Orthorhombic TiRuGe2O8 from first principles

TiRuGe2O8 was derived from RuO2 (P42/mnm) by replacing 25% of the Ru by Ti in an ordered pattern, then replacing 66.7% of the Ru by Ge in an ordered pattern.

Method
Structure relaxed by PBE in the program VASP. Also run on that structure: r2SCAN (VASP). Relaxed separately: the machine-learned potential SevenNet-0.

Computing times, on virtual CPUs of a shared server
Method | k-points | One run
PBE (VASP) | 7×7×7 | 3.6 min on 8 CPUs
r2SCAN (VASP) | 7×7×7 | 3.9 min on 8 CPUs
SevenNet-0 | n/a | under 1 s on 1 CPU
One run is the wall time to compute the 12-atom cell from scratch, at fixed geometry with those k-points, plus any analysis of its bands, orbitals and charges, which differs between methods.

The spins were started parallel, and another order may lie lower.

Properties
Property | Method and value
Band gap (eV) | PBE gives 0.07, r2SCAN gives 0.77
Formation energy (eV/atom) | PBE gives −1.781, SevenNet-0 gives −1.788
Spin moment per atom (μB) | PBE gives 0.17, r2SCAN gives 0.17
Volume per atom (Å³) | PBE gives 10.32, SevenNet-0 gives 10.35
Bulk modulus (GPa) | SevenNet-0 gives 199
Harmonic-mean hole mass (m_e) | r2SCAN gives 1.77

The PBE gap is so narrow that the bands may be crossed or inverted.

Stability
At 0 K, SevenNet-0 finds no imaginary vibration at the zone centre. Its PBE energy of mixing from TiRu3O8 and TiGe3O8 in the Immm structure is +20 meV/atom.

Structure
The crystal is orthorhombic (Imm2). Its primitive cell in fractional coordinates:
a, b, c = 5.443, 5.443, 5.443 Å; α, β, γ = 72.28°, 112.84°, 72.09°
O 0.5457 0.193 0.7387
O 0.0634 0.1944 0.2578
O 0.9318 0.807 0.7387
O 0.4522 0.8056 0.2578
O 0.9949 0.6932 0.3018
O 0.5061 0.6931 0.813
O 0.9949 0.3068 0.6881
O 0.5061 0.3069 0.1992
Ti 0.257 0.5 0.757
Ge 0.751 0.5 0.251
Ge 0.5006 0 0.5006
Ru 0.9962 0 0.9962